Relaxed structures: In4Ga4P7As

The amount of Mg in In4Ga4P7As was varied, by putting it in place of one In atom (site 3 of 4) in cells of 32 and 16 atoms. In each cell the atoms and the lattice relaxed.

Mg substituting for In (site 3 of 4) in In4Ga4P7As (Cm), 12.5% Mg, relaxed in r2SCAN:
32
Lattice="6.7308 1.9942 0.0151 -0.0091 8.0071 0.0167 4.3186 -1.9782 13.7525" pbc="T T T"
P 0.517 2.002 1.234
P 0.513 6.008 1.245
In 3.029 2.002 1.7
In 3.027 6.011 1.714
P 3.789 4 3.015
P 3.777 8.009 3.035
Ga 6.114 4.005 3.384
Ga 6.104 8.008 3.393
As 6.66 2.001 4.743
As 6.657 6.006 4.747
In 2.521 -0.022 5.193
In 2.513 4.039 5.18
P 3.186 2.014 6.504
P 3.175 5.997 6.564
Ga 5.486 1.99 6.987
Ga 5.465 6.036 6.982
P 6.043 0.007 8.207
P 6.051 4.014 8.209
Mg 8.508 8.02 8.617
In 8.577 4.011 8.654
P 9.315 1.964 9.916
P 9.33 6.053 9.913
Ga 4.886 0.026 10.307
Ga 4.897 4.014 10.341
P 5.452 2.015 11.601
P 5.443 6.027 11.599
In 7.978 2.027 12.012
In 7.974 6.027 12.006
P 8.715 0.015 13.347
P 8.709 4.027 13.359
Ga 4.308 2.029 13.722
Ga 4.305 6.03 13.727

Mg substituting for In (site 3 of 4) in In4Ga4P7As (Cm), 12.5% Mg, relaxed in PBEsol:
32
Lattice="6.7064 1.9872 0.0147 -0.0099 7.9815 0.0177 4.302 -1.9705 13.6894" pbc="T T T"
P 0.516 1.996 1.225
P 0.512 5.989 1.238
In 3.015 1.995 1.689
In 3.012 5.992 1.707
P 3.774 3.986 2.998
P 3.76 7.985 3.021
Ga 6.094 3.991 3.366
Ga 6.083 7.983 3.376
As 6.636 1.995 4.725
As 6.63 5.987 4.727
In 2.513 -0.022 5.172
In 2.501 4.026 5.154
P 3.169 2.01 6.475
P 3.161 5.976 6.536
Ga 5.463 1.988 6.959
Ga 5.446 6.015 6.954
P 6.011 0.008 8.169
P 6.033 4.002 8.174
In 8.546 3.998 8.622
Mg 8.463 7.994 8.579
P 9.281 1.955 9.869
P 9.298 6.038 9.862
Ga 4.869 0.028 10.266
Ga 4.884 4 10.297
P 5.436 2.009 11.549
P 5.427 6.009 11.544
In 7.945 6.008 11.948
In 7.948 2.022 11.959
P 8.683 0.014 13.283
P 8.676 4.016 13.298
Ga 4.294 2.025 13.66
Ga 4.292 6.012 13.663

Mg substituting for In (site 3 of 4) in In4Ga4P7As (Cm), 12.5% Mg, relaxed in HSE06:
32
Lattice="6.7312 2.005 0.0103 -0.0045 8.0348 0.0012 4.3151 -2.0092 13.7469" pbc="T T T"
P 0.522 2.008 1.228
P 0.52 6.028 1.231
In 3.031 2.007 1.698
In 3.031 6.028 1.705
P 3.784 4.015 3.001
P 3.776 8.038 3.01
Ga 6.116 4.014 3.375
Ga 6.109 8.031 3.376
As 6.665 2.006 4.735
As 6.663 6.024 4.73
In 2.526 -0.029 5.192
In 2.519 4.042 5.175
P 3.182 2.016 6.494
P 3.176 6.016 6.539
Ga 5.489 1.986 6.979
Ga 5.472 6.043 6.967
P 6.041 -0.003 8.199
P 6.056 4.017 8.196
In 8.58 4.011 8.647
Mg 8.513 8.031 8.598
P 9.307 1.963 9.899
P 9.323 6.063 9.89
Ga 4.884 0.005 10.302
Ga 4.895 4.006 10.328
P 5.454 2.002 11.589
P 5.448 6.028 11.579
In 7.975 2.009 12.001
In 7.975 6.023 11.989
P 8.705 -0.004 13.332
P 8.701 4.02 13.337
Ga 4.305 2.009 13.71
Ga 4.305 6.024 13.707

Mg substituting for In (site 3 of 4) in In4Ga4P7As (Cm), 25% Mg, relaxed in r2SCAN:
16
Lattice="0 -3.9855 0 6.7579 1.9928 0.0282 -2.3901 0 13.6994" pbc="T T T"
P 0.531 -1.993 1.231
In 3.044 -1.993 1.698
P 3.82 0 3.017
Ga 6.15 0 3.388
As -0.06 0 4.721
In 2.534 0 5.189
P 3.206 -1.993 6.527
Ga 5.496 -1.993 6.991
P -0.672 -1.993 8.164
Mg 1.809 -1.993 8.589
P 2.651 0 9.853
Ga 4.933 0 10.296
P -1.238 0 11.543
In 1.295 0 11.934
P 2.039 -1.993 13.301
Ga 4.371 -1.993 13.682

Mg substituting for In (site 3 of 4) in In4Ga4P7As (Cm), 25% Mg, relaxed in PBEsol:
16
Lattice="0 -3.9695 0 6.7387 1.9848 0.0305 -2.3784 0 13.6457" pbc="T T T"
P 0.532 -1.985 1.224
In 3.034 -1.985 1.69
P 3.809 0 3.006
Ga 6.135 0 3.373
As -0.06 0 4.706
In 2.527 0 5.167
P 3.192 -1.985 6.506
Ga 5.478 -1.985 6.965
P -0.674 -1.985 8.131
Mg 1.795 -1.985 8.563
P 2.654 0 9.814
Ga 4.93 0 10.265
P -1.223 0 11.498
In 1.299 0 11.887
P 2.04 -1.985 13.25
Ga -2.37 0 13.599
